Computed properties of Ti3S3Se2Te (R3)

This crystal was derived from Hf3S3Se2Te (R3; itself made from HfSe2 by substitution) by replacing Hf by Ti.

r2SCAN+D3(BJ): meta-GGA DFT, gave the structure
HSE06+D3(BJ): hybrid DFT, relaxed for itself
rVV10: plane-wave DFT, relaxed for itself

Computing times, on virtual CPUs of a shared AMD EPYC server
Method | k-points | One run
r2SCAN+D3(BJ) | 6×6×6 | 1.7 min on 1 CPU
rVV10 | 6×6×6 | 66 s on 1 CPU
HSE06+D3(BJ) | 6×6×6 | 1.8 min on 6 CPUs
PBEsol+DMFT (w2dynamics) | 6×6×6 | not given
One run is the wall time to compute the 9-atom cell from scratch, at fixed geometry with those k-points, plus any analysis of its bands, orbitals and charges, which differs between methods. DMFT's k-points and times are for primitive cells, which can have fewer atoms, and one run covers its bands and all the iterations of its loop.

The formation energy's elemental references include the S8 molecule. HSE06+D3(BJ): In tests on layered crystals, this functional made a layer's own lattice about 1% too small, and put the layers about 3% too close. HSE06+D3(BJ) tends to make a metal's bands too wide and its moments too large, so a GGA is often nearer to measurement. The density of states is a broadened average over interpolated bands, and can be 20% or more from the value at the Fermi level itself.

{"space_group": "R3 (No. 146, hexagonal axes)", "abc_angstrom": [6.059, 6.059, 18.239], "angles": [90, 90, 120], "sites": [["S", "9b", 0.3328, 0.3378, 0.255], ["Se", "3a", 0, 0, 0.4143], ["Se", "3a", 0, 0, 0.0809], ["Te", "3a", 0, 0, 0.7612], ["Ti", "9b", 0.3333, 0.0061, 0.3262]]}

At 0 K, r2SCAN+D3(BJ) finds no imaginary vibration at the zone centre.

Formation energy (eV/atom): r2SCAN+D3(BJ) gives −1.371, HSE06+D3(BJ) gives −1.360, rVV10 gives −1.200
Volume per atom (Å³): r2SCAN+D3(BJ) gives 21.48, HSE06+D3(BJ) gives 19.88, rVV10 gives 22.15
Bulk modulus (GPa): rVV10 gives 36
Density of states at E_F (states/eV per atom): r2SCAN+D3(BJ) gives 0.26, HSE06+D3(BJ) gives 0.14, rVV10 gives 0.35
Shear modulus (GPa): rVV10 gives 22

It has no band gap in r2SCAN+D3(BJ), and the states at the Fermi level are mainly Ti d. It has none in HSE06+D3(BJ) either. Dynamical mean-field theory (PBEsol+DMFT in w2dynamics; U = 3.7 eV and J = 0.57 eV on Ti d; a static U of 3 eV on S p and 3 eV on Se p and 2 eV on Te p) describes the paramagnet at 600 K. Such results depend on U and J, and some true Mott insulators stay metals. The paramagnet is a Fermi liquid. It has a mass enhancement of 1.1 and no large unscreened d moment.